Relaxed structures: HfVF6

In HfVF6, one V atom in 4 was replaced by Ti, Cr or Nb. All runs used one cell of 32 atoms, in which the atoms and the lattice relaxed.

HfVF6 (Fm-3m), spin-polarized, relaxed in r2SCAN:
{"group": "Fm-3m", "cell": {"a": 8.124}, "sites": [["F", "24e", 0, 0, 0.2462], ["Hf", "4a", 0, 0, 0], ["V", "4b", 0, 0, 0.5]]}

HfVF6 (Fm-3m), spin-polarized, relaxed in PBEsol:
{"group": "Fm-3m", "cell": {"a": 8.08}, "sites": [["F", "24e", 0, 0, 0.2477], ["Hf", "4a", 0, 0, 0], ["V", "4b", 0, 0, 0.5]]}

HfVF6 (Fm-3m), spin-polarized, relaxed in r2SCAN+rVV10:
{"group": "Fm-3m", "cell": {"a": 8.102}, "sites": [["F", "24e", 0, 0, 0.2465], ["Hf", "4a", 0, 0, 0], ["V", "4b", 0, 0, 0.5]]}

Ti substituting for V in HfVF6 (Fm-3m), 1 in 4, spin-polarized, relaxed in r2SCAN:
{"group": "Pm-3m", "cell": {"a": 8.141}, "sites": [["F", "6e", 0, 0, 0.246], ["F", "6f", 0.2456, 0.5, 0.5], ["F", "12h", 0, 0.2538, 0.5], ["Hf", "1a", 0, 0, 0], ["Hf", "3c", 0, 0.5, 0.5], ["Ti", "1b", 0.5, 0.5, 0.5], ["V", "3d", 0, 0, 0.5]]}

Ti substituting for V in HfVF6 (Fm-3m), 1 in 4, spin-polarized, relaxed in PBEsol:
{"group": "Pm-3m", "cell": {"a": 8.096}, "sites": [["F", "6e", 0, 0, 0.2475], ["F", "6f", 0.2474, 0.5, 0.5], ["F", "12h", 0, 0.2523, 0.5], ["Hf", "1a", 0, 0, 0], ["Hf", "3c", 0, 0.5, 0.5], ["Ti", "1b", 0.5, 0.5, 0.5], ["V", "3d", 0, 0, 0.5]]}

Ti substituting for V in HfVF6 (Fm-3m), 1 in 4, spin-polarized, relaxed in r2SCAN+rVV10:
{"group": "Pm-3m", "cell": {"a": 8.118}, "sites": [["F", "6e", 0, 0, 0.2463], ["F", "6f", 0.246, 0.5, 0.5], ["F", "12h", 0, 0.2535, 0.5], ["Hf", "1a", 0, 0, 0], ["Hf", "3c", 0, 0.5, 0.5], ["Ti", "1b", 0.5, 0.5, 0.5], ["V", "3d", 0, 0, 0.5]]}

Cr substituting for V in HfVF6 (Fm-3m), 1 in 4, spin-polarized, relaxed in r2SCAN:
{"group": "Pm-3m", "cell": {"a": 8.134}, "sites": [["Cr", "1b", 0.5, 0.5, 0.5], ["F", "6e", 0, 0, 0.2461], ["F", "6f", 0.2457, 0.5, 0.5], ["F", "12h", 0, 0.2539, 0.5], ["Hf", "1a", 0, 0, 0], ["Hf", "3c", 0, 0.5, 0.5], ["V", "3d", 0, 0, 0.5]]}

Cr substituting for V in HfVF6 (Fm-3m), 1 in 4, spin-polarized, relaxed in PBEsol:
{"group": "Pm-3m", "cell": {"a": 8.094}, "sites": [["Cr", "1b", 0.5, 0.5, 0.5], ["F", "6e", 0, 0, 0.2475], ["F", "6f", 0.2465, 0.5, 0.5], ["F", "12h", 0, 0.2525, 0.5], ["Hf", "1a", 0, 0, 0], ["Hf", "3c", 0, 0.5, 0.5], ["V", "3d", 0, 0, 0.5]]}

Cr substituting for V in HfVF6 (Fm-3m), 1 in 4, spin-polarized, relaxed in r2SCAN+rVV10:
{"group": "Pm-3m", "cell": {"a": 8.111}, "sites": [["Cr", "1b", 0.5, 0.5, 0.5], ["F", "6e", 0, 0, 0.2464], ["F", "6f", 0.246, 0.5, 0.5], ["F", "12h", 0, 0.2536, 0.5], ["Hf", "1a", 0, 0, 0], ["Hf", "3c", 0, 0.5, 0.5], ["V", "3d", 0, 0, 0.5]]}

Nb substituting for V in HfVF6 (Fm-3m), 1 in 4, spin-polarized, relaxed in r2SCAN:
{"group": "Pm-3m", "cell": {"a": 8.202}, "sites": [["F", "6e", 0, 0, 0.2451], ["F", "6f", 0.2404, 0.5, 0.5], ["F", "12h", 0, 0.2544, 0.5], ["Hf", "1a", 0, 0, 0], ["Hf", "3c", 0, 0.5, 0.5], ["Nb", "1b", 0.5, 0.5, 0.5], ["V", "3d", 0, 0, 0.5]]}

Nb substituting for V in HfVF6 (Fm-3m), 1 in 4, spin-polarized, relaxed in PBEsol:
{"group": "Pm-3m", "cell": {"a": 8.151}, "sites": [["F", "6e", 0, 0, 0.2467], ["F", "6f", 0.2428, 0.5, 0.5], ["F", "12h", 0, 0.2528, 0.5], ["Hf", "1a", 0, 0, 0], ["Hf", "3c", 0, 0.5, 0.5], ["Nb", "1b", 0.5, 0.5, 0.5], ["V", "3d", 0, 0, 0.5]]}

Nb substituting for V in HfVF6 (Fm-3m), 1 in 4, spin-polarized, relaxed in r2SCAN+rVV10:
{"group": "Pm-3m", "cell": {"a": 8.18}, "sites": [["F", "6e", 0, 0, 0.2454], ["F", "6f", 0.2407, 0.5, 0.5], ["F", "12h", 0, 0.2541, 0.5], ["Hf", "1a", 0, 0, 0], ["Hf", "3c", 0, 0.5, 0.5], ["Nb", "1b", 0.5, 0.5, 0.5], ["V", "3d", 0, 0, 0.5]]}
